Relaxed structures: AuSn4Sb3

In AuSn4Sb3, one Sn atom in 16 (site 1 of 3) was replaced by Li, Ga or In. All runs used one cell of 32 atoms, in which the atoms and the lattice relaxed.

Li substituting for Sn (site 1 of 3) in AuSn4Sb3 (Pmn21), 1 in 16, relaxed in r2SCAN:
32
Lattice="0 8.0715 7.473 0 -8.0597 7.4613 9.1436 0.0059 7.4671" pbc="T T T"
Sb 0 1.457 3.678
Sn 2.526 2.602 4.579
Sn 0 -1.217 4.839
Sb 4.466 -1.437 7.442
Sb 2.344 -5.246 7.457
Au 0 -1.289 7.48
Sb 2.283 2.633 7.474
Au 0 6.808 7.88
Sn 0 -6.733 8.235
Sn 6.948 -2.658 8.215
Sn 2.195 5.408 8.221
Sn 0 1.15 8.527
Sn 2.045 -2.585 8.553
Sn 4.591 1.25 8.615
Sb 6.906 -2.654 11.115
Sb 2.237 5.412 11.121
Au 4.654 -6.796 11.253
Au 4.49 1.27 11.258
Sb 2.146 -2.698 11.443
Sb 0 1.321 11.417
Sb 6.998 5.368 11.449
Sn 6.73 -5.37 12.03
Sn 4.547 -1.25 12.018
Sn 6.618 2.608 12.046
Sn 2.413 2.695 12.036
Sn 4.597 6.816 12.024
Li 0 -1.248 12.644
Sb 6.799 -5.24 14.925
Sb 4.677 -1.431 14.909
Sb 6.86 2.639 14.942
Sn 7.099 -2.579 16.02
Sn 4.553 1.256 16.083

Li substituting for Sn (site 1 of 3) in AuSn4Sb3 (Pmn21), 1 in 16, relaxed in PBEsol:
32
Lattice="0 8.0303 7.4141 0 -8.014 7.3976 9.0709 0.0082 7.4058" pbc="T T T"
Sb 0 1.465 3.62
Sn 2.504 2.587 4.539
Sn 0 -1.195 4.753
Sb 2.341 -5.186 7.389
Sb 4.4 -1.436 7.373
Au 0 -1.271 7.377
Sb 2.261 2.592 7.419
Au 0 6.79 7.862
Sn 0 -6.666 8.127
Sn 6.886 -2.65 8.085
Sn 2.185 5.372 8.093
Sn 1.997 -2.56 8.521
Sn 0 1.128 8.489
Sn 4.568 1.228 8.545
Sb 6.856 -2.63 10.975
Sb 2.215 5.392 10.983
Au 4.625 -6.763 11.17
Au 4.446 1.259 11.179
Sb 2.077 -2.672 11.405
Sb 0 1.281 11.365
Sb 6.994 5.351 11.414
Sn 6.684 -5.321 11.916
Sn 4.507 -1.257 11.903
Sn 6.567 2.595 11.945
Sn 2.386 2.701 11.924
Sn 4.564 6.765 11.912
Li 0 -1.218 12.655
Sb 6.73 -5.178 14.795
Sb 4.671 -1.428 14.779
Sb 6.81 2.601 14.825
Sn 7.073 -2.552 15.927
Sn 4.503 1.236 15.951

Ga substituting for Sn (site 1 of 3) in AuSn4Sb3 (Pmn21), 1 in 16, relaxed in r2SCAN:
32
Lattice="0 7.9571 7.6328 0 -7.9649 7.6412 9.072 -0.0039 7.637" pbc="T T T"
Sb 0 1.434 3.836
Sn 2.461 2.621 4.778
Sn 0 -1.232 5.01
Au 0 6.647 7.397
Au 0 -1.319 7.642
Sb 2.273 -5.293 7.691
Sb 4.542 -1.44 7.663
Sb 2.276 2.682 7.679
Sn 0 -6.88 8.569
Sn 7.051 -2.551 8.595
Sn 0 1.139 8.611
Sn 2.021 5.41 8.591
Sn 2.075 -2.582 8.662
Sn 4.534 1.234 8.815
Au 4.529 -6.663 11.455
Sb 6.82 -2.692 11.501
Sb 0 1.291 11.521
Au 4.543 1.298 11.451
Sb 2.252 5.269 11.497
Sb 2.148 -2.616 11.563
Sb 6.924 5.345 11.558
Sn 6.638 -5.415 12.426
Sn 4.515 -1.167 12.398
Sn 2.434 2.546 12.422
Sn 6.611 2.617 12.415
Sn 4.557 6.794 12.394
Ga 0 -1.23 12.597
Sb 6.799 -5.297 15.328
Sb 4.53 -1.444 15.3
Sb 6.796 2.678 15.316
Sn 6.997 -2.586 16.299
Sn 4.538 1.23 16.452

Ga substituting for Sn (site 1 of 3) in AuSn4Sb3 (Pmn21), 1 in 16, relaxed in PBEsol:
32
Lattice="0 7.9132 7.586 0 -7.9269 7.6004 9.0236 -0.0069 7.5932" pbc="T T T"
Sb 0 1.44 3.807
Sn 2.453 2.609 4.754
Sn 0 -1.208 4.969
Au 0 6.601 7.347
Sb 4.515 -1.453 7.616
Au 0 -1.324 7.59
Sb 2.266 2.664 7.639
Sb 2.261 -5.272 7.655
Sn 0 -6.855 8.519
Sn 2.007 5.378 8.547
Sn 2.059 -2.575 8.626
Sn 7.016 -2.542 8.554
Sn 0 1.125 8.555
Sn 4.51 1.207 8.751
Au 4.505 -6.63 11.383
Sb 6.786 -2.679 11.44
Sb 0 1.292 11.448
Au 4.518 1.29 11.376
Sb 2.237 5.241 11.433
Sb 2.128 -2.602 11.51
Sb 6.896 5.318 11.503
Sn 4.491 -1.163 12.326
Sn 6.57 2.602 12.347
Sn 4.533 6.757 12.319
Sn 6.6 -5.388 12.363
Sn 2.424 2.532 12.356
Ga 0 -1.204 12.512
Sb 6.763 -5.279 15.248
Sb 4.508 -1.46 15.21
Sb 6.758 2.657 15.232
Sn 6.964 -2.582 16.219
Sn 4.514 1.2 16.344

In substituting for Sn (site 1 of 3) in AuSn4Sb3 (Pmn21), 1 in 16, relaxed in r2SCAN:
32
Lattice="0 8.0059 7.6442 0 -8.0162 7.6552 9.1177 -0.0051 7.6497" pbc="T T T"
Sb 0 1.453 3.862
Sn 2.504 2.583 4.775
Sn 0 -1.226 5.036
Au 0 6.695 7.621
Sb 2.292 -5.327 7.688
Sb 4.569 -1.441 7.665
Au 0 -1.32 7.685
Sb 2.303 2.695 7.678
Sn 0 -6.875 8.601
Sn 2.102 -2.606 8.643
Sn 7.049 -2.593 8.629
Sn 0 1.169 8.597
Sn 2.068 5.418 8.624
Sn 4.558 1.24 8.825
Au 4.589 -6.735 11.471
Sb 2.251 -2.719 11.533
Sb 6.853 -2.682 11.541
Au 4.529 1.276 11.465
Sb 0 1.437 11.494
Sb 2.265 5.329 11.535
Sb 6.867 5.292 11.528
Sn 6.659 -5.408 12.431
Sn 4.534 -1.189 12.41
Sn 2.459 2.603 12.425
Sn 6.613 2.578 12.425
Sn 4.584 6.822 12.404
In 0 -1.232 12.654
Sb 6.826 -5.332 15.338
Sb 4.549 -1.446 15.314
Sb 6.814 2.69 15.327
Sn 7.016 -2.612 16.293
Sn 4.559 1.235 16.474

In substituting for Sn (site 1 of 3) in AuSn4Sb3 (Pmn21), 1 in 16, relaxed in PBEsol:
32
Lattice="0 7.9685 7.5935 0 -7.9817 7.6075 9.0654 -0.0066 7.6005" pbc="T T T"
Sb 0 1.457 3.832
Sn 2.493 2.571 4.749
Sn 0 -1.204 4.991
Sb 2.279 -5.304 7.647
Sb 4.543 -1.449 7.613
Au 0 -1.32 7.627
Sb 2.293 2.677 7.634
Au 0 6.655 7.561
Sn 0 -6.851 8.541
Sn 0 1.157 8.538
Sn 2.087 -2.596 8.597
Sn 7.011 -2.588 8.581
Sn 2.054 5.387 8.574
Sn 4.535 1.217 8.756
Au 4.562 -6.705 11.392
Au 4.503 1.27 11.385
Sb 0 1.442 11.417
Sb 2.226 -2.707 11.472
Sb 6.815 -2.67 11.473
Sb 2.251 5.305 11.466
Sb 6.84 5.268 11.465
Sn 4.504 -1.184 12.328
Sn 6.573 2.564 12.35
Sn 4.561 6.791 12.321
Sn 6.615 -5.382 12.359
Sn 2.45 2.594 12.352
In 0 -1.202 12.553
Sb 6.786 -5.31 15.247
Sb 4.522 -1.455 15.213
Sb 6.773 2.671 15.234
Sn 6.979 -2.603 16.197
Sn 4.531 1.21 16.356
